Relaxed structures: HfSeTe

One point defect at a time was put into a sheet of HfSeTe: Se vacancy (site 2 of 3); Hf vacancy (next to 4 Se and 2 Te); Hf vacancy (next to 3 Se and 3 Te). The perfect cell has 27 atoms. Its lattice was held, and the atoms relaxed.

A sheet of HfSeTe, relaxed in r2SCAN:
27
Lattice="-11.6796 0 0 5.8398 -10.0829 0 0 0 16.6916" pbc="T T F"
Te -7.786 -2.251 6.482
Te -3.893 -2.251 6.482
Te 0 -2.251 6.482
Se -3.893 -8.914 6.835
Se 0 -8.914 6.835
Se 3.893 -8.914 6.835
Se -5.84 -5.647 6.898
Se -1.947 -5.647 6.898
Se 1.947 -5.647 6.898
Hf -5.84 -10.076 8.3
Hf -1.947 -10.076 8.3
Hf 1.947 -10.076 8.3
Hf -3.893 -6.735 8.349
Hf 0 -6.735 8.349
Hf 3.893 -6.735 8.349
Hf -9.733 -3.353 8.306
Hf -5.84 -3.353 8.306
Hf -1.947 -3.353 8.306
Se -9.733 -1.119 9.767
Se -5.84 -1.119 9.767
Se -1.947 -1.119 9.767
Te -7.786 -4.426 10.127
Te -3.893 -4.426 10.127
Te 0 -4.426 10.127
Te -5.84 -7.894 10.174
Te -1.947 -7.894 10.174
Te 1.947 -7.894 10.174

A sheet of HfSeTe, relaxed in PBEsol:
27
Lattice="-11.3179 0 0 5.6589 -9.8726 0 0 0 16.6916" pbc="T T F"
Te -7.545 -2.192 6.461
Te -3.773 -2.192 6.461
Te 0 -2.192 6.461
Se -3.773 -8.738 6.799
Se 0 -8.738 6.799
Se 3.773 -8.738 6.799
Se -5.659 -5.508 6.845
Se -1.886 -5.508 6.845
Se 1.886 -5.508 6.845
Hf -5.659 -9.869 8.314
Hf -1.886 -9.869 8.314
Hf 1.886 -9.869 8.314
Hf -3.773 -6.597 8.323
Hf 0 -6.597 8.323
Hf 3.773 -6.597 8.323
Hf -9.432 -3.284 8.315
Hf -5.659 -3.284 8.315
Hf -1.886 -3.284 8.315
Se -9.432 -1.1 9.826
Se -5.659 -1.1 9.826
Se -1.886 -1.1 9.826
Te -5.659 -7.718 10.194
Te -1.886 -7.718 10.194
Te 1.886 -7.718 10.194
Te -7.545 -4.357 10.161
Te -3.773 -4.357 10.161
Te 0 -4.357 10.161

A sheet of HfSeTe, relaxed in r2SCAN+D3(BJ):
27
Lattice="-11.6305 0 0 5.8152 -10.0365 0 0 0 16.6916" pbc="T T F"
Te -7.754 -2.241 6.478
Te -3.877 -2.241 6.478
Te 0 -2.241 6.478
Se -3.877 -8.872 6.83
Se 0 -8.872 6.83
Se 3.877 -8.872 6.83
Se -5.815 -5.622 6.893
Se -1.938 -5.622 6.893
Se 1.938 -5.622 6.893
Hf -5.815 -10.03 8.298
Hf -1.938 -10.03 8.298
Hf 1.938 -10.03 8.298
Hf -9.692 -3.338 8.305
Hf -5.815 -3.338 8.305
Hf -1.938 -3.338 8.305
Hf -3.877 -6.703 8.353
Hf 0 -6.703 8.353
Hf 3.877 -6.703 8.353
Se -9.692 -1.113 9.772
Se -5.815 -1.113 9.772
Se -1.938 -1.113 9.772
Te -7.754 -4.404 10.131
Te -3.877 -4.404 10.131
Te 0 -4.404 10.131
Te -5.815 -7.859 10.178
Te -1.938 -7.859 10.178
Te 1.938 -7.859 10.178

A neutral Se vacancy (site 2 of 3) in a sheet of HfSeTe, 27-atom cell, relaxed in r2SCAN:
26
Lattice="-11.6796 0 0 5.8398 -10.0829 0 0 0 16.6916" pbc="T T F"
Te 0 -2.248 6.449
Te -7.744 -2.288 6.456
Te -3.935 -2.288 6.456
Se -3.898 -8.855 6.834
Se 0 -8.919 6.802
Se 3.898 -8.855 6.834
Se -1.972 -5.672 6.879
Se 1.972 -5.672 6.879
Hf -1.964 -10.078 8.224
Hf 1.964 -10.078 8.224
Hf 0 -6.719 8.303
Hf -1.939 -3.352 8.289
Hf 1.939 -3.352 8.289
Hf 0 -0.011 8.275
Hf -5.84 -3.031 8.436
Hf -3.608 -6.884 8.545
Hf 3.608 -6.884 8.545
Se -9.735 -1.119 9.744
Se -1.945 -1.119 9.744
Se -5.84 -0.976 9.854
Te -7.734 -4.458 10.027
Te -3.946 -4.458 10.027
Te -5.84 -7.827 10.08
Te 0 -4.429 10.12
Te -1.832 -7.975 10.275
Te 1.832 -7.975 10.275

A neutral Se vacancy (site 2 of 3) in a sheet of HfSeTe, 27-atom cell, relaxed in PBEsol:
26
Lattice="-11.3179 0 0 5.6589 -9.8726 0 0 0 16.6916" pbc="T T F"
Te -7.497 -2.248 6.438
Te -3.821 -2.248 6.438
Te 0 -2.187 6.442
Se 0 -8.73 6.746
Se -3.79 -8.66 6.8
Se 3.79 -8.66 6.8
Se -1.939 -5.541 6.834
Se 1.939 -5.541 6.834
Hf -1.905 -9.871 8.208
Hf 1.905 -9.871 8.208
Hf 0 -6.568 8.267
Hf -9.432 -3.286 8.296
Hf -1.886 -3.286 8.296
Hf 0 -0.021 8.297
Hf -3.541 -6.72 8.529
Hf 3.541 -6.72 8.529
Hf -5.659 -3.005 8.45
Se -9.42 -1.094 9.792
Se -1.898 -1.094 9.792
Se -5.659 -0.96 9.878
Te -5.659 -7.685 10.146
Te -7.508 -4.368 10.094
Te -3.81 -4.368 10.094
Te 0 -4.358 10.143
Te -1.772 -7.804 10.256
Te 1.772 -7.804 10.256

A neutral Se vacancy (site 2 of 3) in a sheet of HfSeTe, 27-atom cell, relaxed in r2SCAN+D3(BJ):
26
Lattice="-11.6305 0 0 5.8152 -10.0365 0 0 0 16.6916" pbc="T T F"
Te 0 -2.235 6.449
Te -7.71 -2.283 6.452
Te -3.92 -2.283 6.452
Se 0 -8.878 6.792
Se -3.884 -8.81 6.83
Se 3.884 -8.81 6.83
Se -1.969 -5.646 6.872
Se 1.969 -5.646 6.872
Hf -1.953 -10.033 8.218
Hf 1.953 -10.033 8.218
Hf 0 -6.685 8.302
Hf -1.933 -3.339 8.29
Hf 1.933 -3.339 8.29
Hf 0 -0.011 8.278
Hf -5.815 -3.033 8.435
Hf -3.601 -6.845 8.544
Hf 3.601 -6.845 8.544
Se -9.692 -1.112 9.75
Se -1.939 -1.112 9.75
Se -5.815 -0.979 9.853
Te -7.705 -4.434 10.043
Te -3.925 -4.434 10.043
Te -5.815 -7.793 10.092
Te 0 -4.409 10.124
Te -1.826 -7.939 10.271
Te 1.826 -7.939 10.271

A neutral Hf vacancy (next to 4 Se and 2 Te) in a sheet of HfSeTe, 27-atom cell, relaxed in r2SCAN:
26
Lattice="-11.6796 0 0 5.8398 -10.0829 0 0 0 16.6916" pbc="T T F"
Te -7.802 -2.224 6.361
Te -3.878 -2.224 6.361
Te 0 -2.178 6.45
Se -1.963 -5.754 6.84
Se 1.963 -5.754 6.84
Se 0 -8.986 6.865
Se -5.84 -5.615 6.894
Se -4.002 -9.012 7.097
Se 4.002 -9.012 7.097
Hf -1.852 -3.39 8.054
Hf 1.852 -3.39 8.054
Hf -5.84 -3.268 8.144
Hf -3.867 -6.835 8.267
Hf 0 -6.79 8.344
Hf 3.867 -6.835 8.267
Hf -7.822 -0.031 8.302
Hf -3.858 -0.031 8.302
Se -5.84 -1.094 9.727
Se -9.246 -1.691 9.945
Se -2.434 -1.691 9.945
Te 0 -4.474 9.998
Te -2.005 -7.894 10.195
Te 2.005 -7.894 10.195
Te -7.773 -4.122 10.197
Te -3.907 -4.122 10.197
Te -5.84 -6.69 10.471

A neutral Hf vacancy (next to 4 Se and 2 Te) in a sheet of HfSeTe, 27-atom cell, relaxed in PBEsol:
26
Lattice="-11.3179 0 0 5.6589 -9.8726 0 0 0 16.6916" pbc="T T F"
Te -7.551 -2.166 6.363
Te -3.767 -2.166 6.363
Te 0 -2.062 6.458
Se 0 -8.828 6.838
Se -1.892 -5.623 6.779
Se 1.892 -5.623 6.779
Se -5.659 -5.486 6.849
Se -3.918 -8.839 7.068
Se 3.918 -8.839 7.068
Hf -1.803 -3.31 8.067
Hf 1.803 -3.31 8.067
Hf -3.743 -6.68 8.249
Hf 3.743 -6.68 8.249
Hf -5.659 -3.223 8.185
Hf 0 -6.64 8.308
Hf -7.589 -0.032 8.322
Hf -3.729 -0.032 8.322
Se -5.659 -1.075 9.797
Te 0 -4.409 10.024
Se -9.012 -1.634 9.973
Se -2.306 -1.634 9.973
Te -1.95 -7.721 10.209
Te 1.95 -7.721 10.209
Te -7.556 -4.085 10.213
Te -3.762 -4.085 10.213
Te -5.659 -6.574 10.465

A neutral Hf vacancy (next to 4 Se and 2 Te) in a sheet of HfSeTe, 27-atom cell, relaxed in r2SCAN+D3(BJ):
26
Lattice="-11.6305 0 0 5.8152 -10.0365 0 0 0 16.6916" pbc="T T F"
Te -7.767 -2.215 6.361
Te -3.863 -2.215 6.361
Te 0 -2.159 6.448
Se -1.953 -5.727 6.831
Se 1.953 -5.727 6.831
Se 0 -8.947 6.86
Se -5.815 -5.588 6.888
Se -3.994 -8.974 7.094
Se 3.994 -8.974 7.094
Hf -1.844 -3.371 8.056
Hf 1.844 -3.371 8.056
Hf -5.815 -3.254 8.152
Hf -3.851 -6.801 8.265
Hf 0 -6.759 8.341
Hf 3.851 -6.801 8.265
Hf -7.793 -0.031 8.303
Hf -3.838 -0.031 8.303
Se -5.815 -1.087 9.735
Se -9.218 -1.675 9.948
Se -2.412 -1.675 9.948
Te 0 -4.454 10.002
Te -1.999 -7.857 10.197
Te 1.999 -7.857 10.197
Te -7.744 -4.112 10.2
Te -3.887 -4.112 10.2
Te -5.815 -6.67 10.47

A neutral Hf vacancy (next to 3 Se and 3 Te) in a sheet of HfSeTe, 27-atom cell, relaxed in r2SCAN:
26
Lattice="-11.6796 0 0 5.8398 -10.0829 0 0 0 16.6916" pbc="T T F"
Te -3.893 -2.265 6.385
Te -7.81 -2.155 6.486
Te 0.023 -2.155 6.486
Se 0.013 -8.956 6.831
Se 3.88 -8.956 6.831
Se 1.947 -5.558 6.805
Se -5.873 -5.638 6.858
Se -1.913 -5.638 6.858
Se -3.893 -8.728 7.251
Hf -7.749 -6.649 8.138
Hf -0.038 -6.649 8.138
Hf -5.841 -3.43 8.195
Hf -1.945 -3.43 8.195
Hf -9.733 -3.306 8.29
Hf -3.893 -0.09 8.263
Hf -5.801 -10.006 8.364
Hf -1.985 -10.006 8.364
Se -5.782 -1.218 9.768
Se -2.004 -1.218 9.768
Se -9.733 -1.132 9.847
Te -7.79 -4.437 10.08
Te 0.003 -4.437 10.08
Te -3.893 -4.328 10.07
Te 1.947 -8.019 10.297
Te -6.587 -8.01 10.367
Te -1.199 -8.01 10.367

A neutral Hf vacancy (next to 3 Se and 3 Te) in a sheet of HfSeTe, 27-atom cell, relaxed in PBEsol:
26
Lattice="-11.3179 0 0 5.6589 -9.8726 0 0 0 16.6916" pbc="T T F"
Te -3.773 -2.196 6.383
Te -7.561 -2.113 6.465
Te 0.016 -2.113 6.465
Se 1.886 -5.426 6.745
Se 0.008 -8.783 6.796
Se 3.764 -8.783 6.796
Se -5.627 -5.537 6.855
Se -1.918 -5.537 6.855
Se -3.773 -8.516 7.208
Hf -7.51 -6.522 8.125
Hf -0.035 -6.522 8.125
Hf -5.656 -3.355 8.207
Hf -1.889 -3.355 8.207
Hf -9.432 -3.252 8.283
Hf -3.773 -0.075 8.286
Hf -5.621 -9.81 8.365
Hf -1.924 -9.81 8.365
Se -5.612 -1.188 9.822
Se -1.933 -1.188 9.822
Se -9.432 -1.118 9.882
Te -7.545 -4.365 10.101
Te 0 -4.365 10.101
Te -3.773 -4.246 10.114
Te 1.886 -7.811 10.295
Te -6.331 -7.817 10.358
Te -1.215 -7.817 10.358

A neutral Hf vacancy (next to 3 Se and 3 Te) in a sheet of HfSeTe, 27-atom cell, relaxed in r2SCAN+D3(BJ):
26
Lattice="-11.6305 0 0 5.8152 -10.0365 0 0 0 16.6916" pbc="T T F"
Te -3.877 -2.255 6.385
Te -7.775 -2.144 6.484
Te 0.021 -2.144 6.484
Se 0.014 -8.917 6.828
Se 3.863 -8.917 6.828
Se 1.938 -5.532 6.797
Se -5.843 -5.617 6.851
Se -1.911 -5.617 6.851
Se -3.877 -8.676 7.248
Hf -7.716 -6.619 8.136
Hf -0.038 -6.619 8.136
Hf -5.814 -3.419 8.197
Hf -1.94 -3.419 8.197
Hf -9.692 -3.29 8.286
Hf -3.877 -0.089 8.27
Hf -5.776 -9.957 8.367
Hf -1.978 -9.957 8.367
Se -5.76 -1.214 9.775
Se -1.994 -1.214 9.775
Se -9.692 -1.125 9.853
Te -7.758 -4.416 10.082
Te 0.005 -4.416 10.082
Te -3.877 -4.335 10.071
Te 1.938 -7.974 10.298
Te -6.544 -7.962 10.367
Te -1.21 -7.962 10.367
